Relaxed structures: TaPd

Films of TaPd with (110) faces were cut to different thicknesses. Each has the bulk's composition, and bare surfaces. The in-plane lattice was held at the bulk's, and all atoms relaxed.

The (110) surface of TaPd (P4/nmm), 4.6 Å film, relaxed in r2SCAN:
8
Lattice="6.0661 0 0 0 4.6492 0 0 0 15.319" pbc="T T F"
Pd 3.85 1.162 6.49
Pd 2.216 3.487 6.49
Ta 0.898 1.162 6.638
Ta 5.168 3.487 6.638
Ta 5.168 1.162 8.681
Ta 0.898 3.487 8.681
Pd 2.216 1.162 8.829
Pd 3.85 3.487 8.829

The (110) surface of TaPd (P4/nmm), 4.6 Å film, relaxed in PBEsol:
8
Lattice="5.9929 0 0 0 4.6375 0 0 0 15.319" pbc="T T F"
Pd 3.804 1.159 6.498
Pd 2.189 3.478 6.498
Ta 0.89 1.159 6.631
Ta 5.103 3.478 6.631
Ta 5.103 1.159 8.688
Ta 0.89 3.478 8.688
Pd 2.189 1.159 8.821
Pd 3.804 3.478 8.821

The (110) surface of TaPd (P4/nmm), 7.0 Å film, relaxed in r2SCAN:
12
Lattice="6.0661 0 0 0 4.6492 0 0 0 17.6381" pbc="T T F"
Pd 3.894 1.162 6.48
Pd 2.172 3.487 6.48
Ta 0.876 1.162 6.613
Ta 5.19 3.487 6.613
Pd 2.277 1.162 8.819
Ta 5.163 1.162 8.819
Ta 0.903 3.487 8.819
Pd 3.789 3.487 8.819
Ta 0.876 1.162 11.025
Ta 5.19 3.487 11.025
Pd 3.894 1.162 11.159
Pd 2.172 3.487 11.159

The (110) surface of TaPd (P4/nmm), 7.0 Å film, relaxed in PBEsol:
12
Lattice="5.9929 0 0 0 4.6375 0 0 0 17.6381" pbc="T T F"
Pd 3.837 1.159 6.492
Pd 2.156 3.478 6.492
Ta 0.869 1.159 6.612
Ta 5.124 3.478 6.612
Pd 2.251 1.159 8.819
Ta 5.1 1.159 8.819
Ta 0.893 3.478 8.819
Pd 3.742 3.478 8.819
Ta 0.869 1.159 11.026
Ta 5.124 3.478 11.026
Pd 3.837 1.159 11.146
Pd 2.156 3.478 11.146

The (110) surface of TaPd (P4/nmm), 9.3 Å film, relaxed in r2SCAN:
16
Lattice="6.0661 0 0 0 4.6492 0 0 0 19.9571" pbc="T T F"
Pd 3.9 1.162 6.498
Pd 2.166 3.487 6.498
Ta 0.871 1.162 6.592
Ta 5.195 3.487 6.592
Pd 2.251 1.162 8.816
Ta 5.181 1.162 8.796
Ta 0.885 3.487 8.796
Pd 3.815 3.487 8.816
Pd 3.815 1.162 11.141
Pd 2.251 3.487 11.141
Ta 0.885 1.162 11.161
Ta 5.181 3.487 11.161
Ta 5.195 1.162 13.365
Ta 0.871 3.487 13.365
Pd 2.166 1.162 13.459
Pd 3.9 3.487 13.459

The (110) surface of TaPd (P4/nmm), 9.3 Å film, relaxed in PBEsol:
16
Lattice="5.9929 0 0 0 4.6375 0 0 0 19.9571" pbc="T T F"
Pd 3.845 1.159 6.512
Pd 2.148 3.478 6.512
Ta 0.864 1.159 6.591
Ta 5.129 3.478 6.591
Pd 2.227 1.159 8.821
Ta 5.12 1.159 8.798
Ta 0.873 3.478 8.798
Pd 3.766 3.478 8.821
Pd 3.766 1.159 11.136
Pd 2.227 3.478 11.136
Ta 0.873 1.159 11.159
Ta 5.12 3.478 11.159
Pd 2.148 1.159 13.445
Ta 5.129 1.159 13.366
Ta 0.864 3.478 13.366
Pd 3.845 3.478 13.445

The (110) surface of TaPd (P4/nmm), 11.6 Å film, relaxed in r2SCAN:
20
Lattice="6.0661 0 0 0 4.6492 0 0 0 22.2761" pbc="T T F"
Pd 3.899 1.162 6.488
Pd 2.167 3.487 6.488
Ta 0.878 1.162 6.598
Ta 5.188 3.487 6.598
Pd 2.256 1.162 8.82
Ta 5.181 1.162 8.798
Ta 0.885 3.487 8.798
Pd 3.81 3.487 8.82
Ta 0.88 1.162 11.138
Pd 3.824 1.162 11.138
Pd 2.242 3.487 11.138
Ta 5.186 3.487 11.138
Pd 2.256 1.162 13.456
Ta 5.181 1.162 13.478
Ta 0.885 3.487 13.478
Pd 3.81 3.487 13.456
Ta 0.878 1.162 15.679
Ta 5.188 3.487 15.679
Pd 3.899 1.162 15.788
Pd 2.167 3.487 15.788

The (110) surface of TaPd (P4/nmm), 11.6 Å film, relaxed in PBEsol:
20
Lattice="5.9929 0 0 0 4.6375 0 0 0 22.2761" pbc="T T F"
Pd 3.843 1.159 6.505
Pd 2.15 3.478 6.505
Ta 0.873 1.159 6.602
Ta 5.12 3.478 6.602
Pd 2.233 1.159 8.827
Ta 5.12 1.159 8.803
Ta 0.873 3.478 8.803
Pd 3.76 3.478 8.827
Ta 0.87 1.159 11.138
Pd 3.773 1.159 11.138
Pd 2.219 3.478 11.138
Ta 5.122 3.478 11.138
Pd 2.233 1.159 13.449
Pd 3.76 3.478 13.449
Ta 5.12 1.159 13.473
Ta 0.873 3.478 13.473
Ta 0.873 1.159 15.674
Ta 5.12 3.478 15.674
Pd 3.843 1.159 15.771
Pd 2.15 3.478 15.771
